Relaxed structures: Cs2PbGeO4

In Cs2PbGeO4, every Cs atom was replaced by K or Rb. Each began in the structure of Cs2PbGeO4, and the atoms and the lattice relaxed within its symmetry.

Cs2PbGeO4 (C2), unstable to distortion according to a learned potential, relaxed in PBEsol (Quantum ESPRESSO):
{"group": "C2", "cell": {"a": 7.635, "b": 9.949, "c": 5.749, "beta": 118.57}, "sites": [["Cs", "2a", 0, 0.641, 0], ["Cs", "2b", 0, 0.3435, 0.5], ["Ge", "2a", 0, 0.0216, 0], ["O", "4c", 0.1121, 0.0996, 0.3231], ["O", "4c", 0.1932, 0.9289, 0.9857], ["Pb", "2b", 0, 0.9368, 0.5]]}

K2PbGeO4 (C2), relaxed in PBEsol (Quantum ESPRESSO):
{"group": "C2", "cell": {"a": 7.937, "b": 7.341, "c": 5.939, "beta": 126.37}, "sites": [["Ge", "2a", 0, 0.9486, 0], ["K", "2a", 0, 0.4212, 0], ["K", "2b", 0, 0.156, 0.5], ["O", "4c", 0.1305, 0.8258, 0.3256], ["O", "4c", 0.1904, 0.0895, 0.0236], ["Pb", "2b", 0, 0.6435, 0.5]]}

Rb2PbGeO4 (C2), unstable to distortion according to a learned potential, relaxed in PBEsol (Quantum ESPRESSO):
{"group": "C2", "cell": {"a": 7.581, "b": 9.021, "c": 5.768, "beta": 120.54}, "sites": [["Ge", "2a", 0, 0.0265, 0], ["O", "4c", 0.1215, 0.1064, 0.334], ["O", "4c", 0.1963, 0.9235, 0.9917], ["Pb", "2b", 0, 0.9251, 0.5], ["Rb", "2a", 0, 0.6338, 0], ["Rb", "2b", 0, 0.3547, 0.5]]}

Rb2PbGeO4 (C2), held on the lattice of Cs2PbGeO4, relaxed in r2SCAN (VASP):
{"group": "C2", "cell": {"a": 7.646, "b": 10.127, "c": 5.762, "beta": 117.85}, "sites": [["Ge", "2a", 0, 0.021, 0], ["O", "4c", 0.1013, 0.1009, 0.3161], ["O", "4c", 0.1945, 0.9285, 0.9936], ["Pb", "2b", 0, 0.9393, 0.5], ["Rb", "2a", 0, 0.6453, 0], ["Rb", "2b", 0, 0.3357, 0.5]]}

Rb2PbGeO4 (C2), held on the lattice of Cs2PbGeO4, relaxed in PBEsol (Quantum ESPRESSO):
{"group": "C2", "cell": {"a": 7.636, "b": 9.948, "c": 5.749, "beta": 118.58}, "sites": [["Ge", "2a", 0, 0.0213, 0], ["O", "4c", 0.1049, 0.1025, 0.3202], ["O", "4c", 0.1958, 0.927, 0.9946], ["Pb", "2b", 0, 0.9391, 0.5], ["Rb", "2a", 0, 0.6443, 0], ["Rb", "2b", 0, 0.3363, 0.5]]}
